Monoclinic Cd3Zn4SSe6 from first principles

The starting structure is that of ZnSe (F-43m), with 3/7 of the Zn replaced by Cd and 1/7 of the Se replaced by S in one ordered arrangement.

Method
Our DFT code relaxed the cell in r2SCAN, with our DFT code's soft PAW datasets, plane waves to 500 eV, Gaussian smearing of 0.02 eV. A copy was also relaxed with PBEsol (our DFT code) and the machine-learned potential PET-OMat-S.

Computing times, on virtual CPUs of a shared AMD EPYC server
Method | k-points | One run
r2SCAN (our DFT code) | 7×7×2 | 2.3 min on 2 CPUs
r2SCAN (VASP) | 7×7×2 | not given
PBEsol (our DFT code) | 7×7×2 | 78 s on 2 CPUs
r2SCAN+D4 (our DFT code) | 7×7×2 | 2.2 min on 1 CPU
HSE06 (our DFT code) | 3×3×1 | 2.2 min on 1 CPU
HSE06 (VASP) | 3×3×1 | not given
PET-OMat-S | n/a | under 1 s on 1 CPU
One run is the wall time to compute the 14-atom cell from scratch, at fixed geometry with those k-points, plus any analysis of its bands, orbitals and charges, which differs between methods. Semilocal runs correct the energies, forces and stresses of HSE06 (our DFT code) and HSE06 (VASP) for a coarse k-mesh, and a single run's time leaves them out.

The formation energy's elemental references include the S8 molecule.

Structure
data_Cd3Zn4SSe6
_symmetry_space_group_name_H-M 'Cm'
_symmetry_Int_Tables_number 8
_cell_length_a 13.683
_cell_length_b 4.091
_cell_length_c 12.401
_cell_angle_alpha 90
_cell_angle_beta 95.75
_cell_angle_gamma 90
loop_
_atom_site_label
_atom_site_fract_x
_atom_site_fract_y
_atom_site_fract_z
S1 0.8989 0 0.8043
Zn1 0.2837 0 0.1577
Zn2 0.568 0 0.2814
Zn3 0.8586 0 0.4274
Zn4 0.4281 0 0.7126
Se1 0.1862 0 0.9812
Se2 0.4551 0 0.1148
Se3 0.7457 0 0.2582
Se4 0.0292 0 0.3796
Se5 0.3317 0 0.5329
Se6 0.6019 0 0.6836
Cd1 0.9943 0 0.9921
Cd2 0.143 0 0.5637
Cd3 0.7256 0 0.8603

Stability
At 0 K, PBEsol finds no imaginary vibration at the zone centre.

Properties
Method | Formation energy (eV/atom) | Bulk modulus (GPa) | Shear modulus (GPa)
r2SCAN | −0.808 | n/a | n/a
PBEsol | −0.627 | 60 | 22
PET-OMat-S | −0.666 | 51 | 22